Magnetic moments of Cr4Al13Si4 (F-43m)

The starting structure is Materials Project mp-505572.

VASP relaxed the atoms and the lattice in PBE, with PBE PAW potentials (Al, Si, Cr_pv), a 520 eV cutoff, Gaussian smearing of 0.1 eV and 4×4×4 k-points along the computed cell's own vectors. The spins are collinear and spin–orbit coupling is left out, so no moment has an orbital part. An atom's moment is the part within a sphere round it, so the atoms' moments needn't add up to the cell's. In a test, a search of spin orders like the one below ended with antiparallel spins for three in four known antiferromagnets, and with parallel ones for seven in eight ferromagnets.

Computing times, on virtual CPUs of a shared Intel Xeon server
Method | k-points | Work | Runs | Total CPU time
PBE (VASP) | 4×4×4 | 1 cell of 21 atoms, relaxed | 4 | 46 min
A total includes any relaxation, mostly from another method's geometry, and further runs for band edges, spin states, other properties or references, whose cells and meshes can differ.

The PBE formation energy is against the pure elements, each relaxed by the same method, and has no fitted corrections. In a test on known compounds, such values lay typically 0.05 eV per atom from measured enthalpies, and over 0.18 in one case of ten. It doesn't show whether the crystal is stable against other compounds.

Net spin moment of the 21-atom cell: PBE gives 1.63 μB
Formation energy: PBE gives −0.180 eV/atom
Volume: PBE gives 15.43 Å³ per atom

In PBE the state given has parallel spins, and no gap or one of under 0.1 eV. Its spins started with sizes of 3 μB on Cr. The crystal was first relaxed from a start with parallel spins, and two other patterns of signs were then tried at that geometry. The first state is the one given. The nearest other had no atom with a moment of 0.1 μB or more, with a net moment of 0.00 μB for this cell, and lay 8 meV per atom of Cr above it. So small a difference leaves the true order open. The relaxation kept the symmetry of the atoms and their starting spins. Any distortions of under 0.02 Å were then averaged out.

The crystal is cubic, F-43m (No. 216), with a = 10.904 Å. These and the sites are of the conventional cell, and the computed one has 21 atoms.

Element | Site | Position | Spin moment in PBE (μB)
Al | 4a | 0, 0, 0 | 0.00
Al | 24f | 0, 0, 0.3092 | 0.00
Al | 24g | 0.0593, 1/4, 3/4 | 0.00
Si | 16e | 0.1275, 0.1275, 0.1275 | −0.01
Cr | 16e | 0.1579, 0.1579, 0.3421 | 0.35

The measured lattice constant a is 10.9 Å (quoted by Sun et al., 2024), while PBE gives 10.904 Å.